Relaxed structures: Sr2HfZrO6

In Sr2HfZrO6, every Sr atom was replaced by Mg, Ba or Pb. Each began in the structure of Sr2HfZrO6, and the atoms and the lattice relaxed within its symmetry.

Sr2HfZrO6 (P4/mmm), unstable to distortion according to a learned potential, relaxed in PBE (CP2K):
{"group": "P4/mmm", "cell": {"a": 4.154, "c": 8.31}, "sites": [["Hf", "1d", 0.5, 0.5, 0.5], ["O", "2e", 0, 0.5, 0.5], ["O", "2f", 0, 0.5, 0], ["O", "2h", 0.5, 0.5, 0.2528], ["Sr", "2g", 0, 0, 0.2525], ["Zr", "1c", 0.5, 0.5, 0]]}

Ba2HfZrO6 (P4/mmm), relaxed in PBE (CP2K):
{"group": "P4/mmm", "cell": {"a": 4.213, "c": 8.427}, "sites": [["Ba", "2g", 0, 0, 0.2518], ["Hf", "1d", 0.5, 0.5, 0.5], ["O", "2e", 0, 0.5, 0.5], ["O", "2f", 0, 0.5, 0], ["O", "2h", 0.5, 0.5, 0.2529], ["Zr", "1c", 0.5, 0.5, 0]]}

Ba2HfZrO6 (P4/mmm), held on the lattice of Sr2HfZrO6, relaxed in PBE (CP2K):
{"group": "P4/mmm", "cell": {"a": 4.154, "c": 8.31}, "sites": [["Ba", "2g", 0, 0, 0.2516], ["Hf", "1d", 0.5, 0.5, 0.5], ["O", "2e", 0, 0.5, 0.5], ["O", "2f", 0, 0.5, 0], ["O", "2h", 0.5, 0.5, 0.2528], ["Zr", "1c", 0.5, 0.5, 0]]}
